Relaxed structures: Sn2S3Se

The amount of Bi in Sn2S3Se was varied, by putting it in place of one Se atom (site 2 of 2) in cells of 36 and 24 atoms. In each cell the atoms and the lattice relaxed.

Sn2S3Se (P3m1), relaxed in LDA (CP2K):
{"group": "P3m1", "cell": {"a": 3.675, "c": 22.902}, "sites": [["S", "1a", 0, 0, 0.2518], ["S", "1a", 0, 0, 0.496], ["S", "1a", 0, 0, 0.7402], ["S", "1b", "1/3", "2/3", 0.3783], ["S", "1c", "2/3", "1/3", 0.1353], ["S", "1c", "2/3", "1/3", 0.6225], ["Se", "1a", 0, 0, 0.0018], ["Se", "1b", "1/3", "2/3", 0.8738], ["Sn", "1b", "1/3", "2/3", 0.0718], ["Sn", "1b", "1/3", "2/3", 0.5594], ["Sn", "1c", "2/3", "1/3", 0.3152], ["Sn", "1c", "2/3", "1/3", 0.8039]]}

Bi substituting for Se (site 2 of 2) in Sn2S3Se (P3m1), 16.7% Bi, relaxed in r2SCAN+D3(BJ) (VASP):
36
Lattice="-5.5354 3.2057 -0.0583 5.5354 3.2057 -0.0583 0 0.4263 -24.5618" pbc="T T T"
Se -0.004 6.486 -24.465
Se -1.845 3.267 -24.401
Se 1.85 3.28 -24.407
Sn 1.84 5.441 -22.804
Sn -1.845 5.451 -22.808
Sn 0.006 2.235 -22.746
S -3.691 4.397 -21.342
S 0.002 4.397 -21.342
S 3.691 4.408 -21.338
S 0 6.578 -18.386
S -1.845 3.373 -18.328
S 1.846 3.372 -18.328
Sn -3.69 4.469 -16.895
Sn 0 4.469 -16.895
Sn 3.691 4.468 -16.895
S -1.845 5.564 -15.468
S 1.846 5.564 -15.468
S 0 2.358 -15.41
S 0.005 0.3 -12.374
S -1.845 3.5 -12.433
S 1.841 3.506 -12.432
Sn -3.689 2.461 -10.96
Sn 0 2.461 -10.96
Sn 3.691 2.461 -10.971
S -0.005 4.625 -9.553
S -1.845 1.413 -9.497
S 1.851 1.419 -9.495
S 1.835 3.649 -6.575
S 0.011 0.443 -6.517
S -1.845 3.436 -6.47
Sn -0.003 4.712 -5.268
Sn 1.849 1.507 -5.209
Sn -1.845 1.408 -4.743
Se -3.846 2.831 -3.031
Se 0.156 2.831 -3.031
Bi -1.845 4.672 -2.57

Bi substituting for Se (site 2 of 2) in Sn2S3Se (P3m1), 16.7% Bi, relaxed in rev-vdW-DF2 (VASP):
36
Lattice="-5.584 3.2248 -0.0598 5.584 3.2248 -0.0598 0 0.446 -24.2629" pbc="T T T"
Se -1.861 3.294 -24.164
Se 1.867 3.318 -24.172
Se -0.005 6.543 -24.232
Sn 0.009 2.268 -22.46
Sn -1.861 5.505 -22.532
Sn 1.853 5.493 -22.52
S -3.725 4.445 -21.04
S 0.003 4.445 -21.04
S 3.723 4.458 -21.035
S 0 6.623 -18.206
S -1.861 3.4 -18.146
S 1.862 3.398 -18.146
Sn -3.722 4.502 -16.688
Sn 0 4.502 -16.688
Sn 3.723 4.501 -16.69
S 0 2.378 -15.182
S -1.861 5.604 -15.24
S 1.862 5.603 -15.241
S 0.006 0.284 -12.266
S -1.861 3.502 -12.327
S 1.856 3.509 -12.325
Sn -3.722 2.457 -10.829
Sn 0 2.457 -10.829
Sn 3.723 2.457 -10.84
S -0.006 4.636 -9.401
S -1.861 1.405 -9.344
S 1.869 1.411 -9.341
S 1.874 3.703 -6.553
S -0.012 0.478 -6.493
S -1.861 3.471 -6.427
Sn 1.854 1.538 -5.167
Sn 0.008 4.763 -5.227
Sn -1.861 1.437 -4.668
Se -3.9 2.894 -2.963
Se 0.179 2.894 -2.963
Bi -1.861 4.738 -2.428

Bi substituting for Se (site 2 of 2) in Sn2S3Se (P3m1), 16.7% Bi, relaxed in LDA (CP2K):
36
Lattice="-5.5007 3.1753 -0.0607 5.5007 3.1753 -0.0607 0 0.4609 -23.4448" pbc="T T T"
Se -0.001 6.428 -23.379
Se -1.833 3.231 -23.311
Se 1.836 3.253 -23.319
Sn -1.833 5.402 -21.724
Sn 1.829 5.393 -21.709
Sn 0.005 2.218 -21.648
S -3.669 4.364 -20.251
S 0.003 4.364 -20.251
S 3.668 4.37 -20.246
S 0 6.533 -17.608
S -1.833 3.36 -17.547
S 1.834 3.358 -17.547
Sn -3.666 4.446 -16.108
Sn 0 4.446 -16.108
Sn 3.668 4.446 -16.11
S -1.833 5.533 -14.682
S 1.834 5.532 -14.683
S 0 2.357 -14.622
S -1.833 3.481 -11.967
S 1.828 3.487 -11.966
S 0.007 0.312 -11.906
Sn -3.666 2.452 -10.489
Sn 0 2.452 -10.489
Sn 3.668 2.453 -10.5
S -0.006 4.598 -9.082
S -1.833 1.415 -9.024
S 1.84 1.422 -9.021
S 1.861 3.661 -6.407
S -0.026 0.486 -6.347
S -1.833 3.436 -6.292
Sn 1.823 1.525 -5.054
Sn 0.011 4.701 -5.115
Sn -1.833 1.443 -4.544
Se -3.848 2.864 -2.915
Se 0.182 2.864 -2.915
Bi -1.833 4.704 -2.383

Bi substituting for Se (site 2 of 2) in Sn2S3Se (P3m1), 25% Bi, spin-polarized, relaxed in r2SCAN+D3(BJ) (VASP):
24
Lattice="-1.8453 3.1962 0 -1.8453 -3.1962 0 0 0 48.9396" pbc="T T T"
Se 0 0 0.019
Sn -1.845 -1.065 1.631
S -1.845 1.065 3.088
S 0 0 6.079
Sn -1.845 1.065 7.529
S -1.845 -1.065 8.98
S 0 0 11.993
Sn -1.845 -1.065 13.441
S -1.845 1.065 14.897
S 0 0 17.84
Sn -1.845 1.065 19.294
Bi -1.845 -1.065 21.725
Se 0 0 24.852
Sn -1.845 -1.065 26.498
S -1.845 1.065 27.943
S 0 0 30.938
Sn -1.845 1.065 32.392
S -1.845 -1.065 33.841
S 0 0 36.838
Sn -1.845 -1.065 38.289
S -1.845 1.065 39.738
S 0 0 42.733
Sn -1.845 1.065 44.19
Se -1.845 -1.065 45.801

Bi substituting for Se (site 2 of 2) in Sn2S3Se (P3m1), 25% Bi, spin-polarized, relaxed in rev-vdW-DF2 (VASP):
24
Lattice="-1.8597 3.2212 0 -1.8597 -3.2212 0 0 0 48.2347" pbc="T T T"
Sn -1.86 -1.074 1.605
S -1.86 1.074 3.083
S 0 0 5.949
Sn -1.86 1.074 7.422
S -1.86 -1.074 8.893
S 0 0 11.784
Sn -1.86 -1.074 13.254
S -1.86 1.074 14.734
S 0 0 17.546
Sn -1.86 1.074 19.022
Bi -1.86 -1.074 21.593
Se 0 0 24.388
Sn -1.86 -1.074 26.107
S -1.86 1.074 27.57
S 0 0 30.437
Sn -1.86 1.074 31.917
S -1.86 -1.074 33.386
S 0 0 36.253
Sn -1.86 -1.074 37.728
S -1.86 1.074 39.198
S 0 0 42.07
Sn -1.86 1.074 43.551
Se -1.86 -1.074 45.19
Se 0 0 48.198

Bi substituting for Se (site 2 of 2) in Sn2S3Se (P3m1), 25% Bi, spin-polarized, relaxed in LDA (CP2K):
24
Lattice="-1.8322 3.1734 0 -1.8322 -3.1734 0 0 0 46.5489" pbc="T T T"
Sn -1.832 -1.058 1.588
S -1.832 1.058 3.046
S 0 0 5.719
Sn -1.832 1.058 7.172
S -1.832 -1.058 8.623
S 0 0 11.319
Sn -1.832 -1.058 12.768
S -1.832 1.058 14.227
S 0 0 16.853
Sn -1.832 1.058 18.307
Bi -1.832 -1.058 20.755
Se 0 0 23.588
Sn -1.832 -1.058 25.248
S -1.832 1.058 26.688
S 0 0 29.357
Sn -1.832 1.058 30.821
S -1.832 -1.058 32.267
S 0 0 34.945
Sn -1.832 -1.058 36.402
S -1.832 1.058 37.85
S 0 0 40.54
Sn -1.832 1.058 42.002
Se -1.832 -1.058 43.605
Se 0 0 46.532
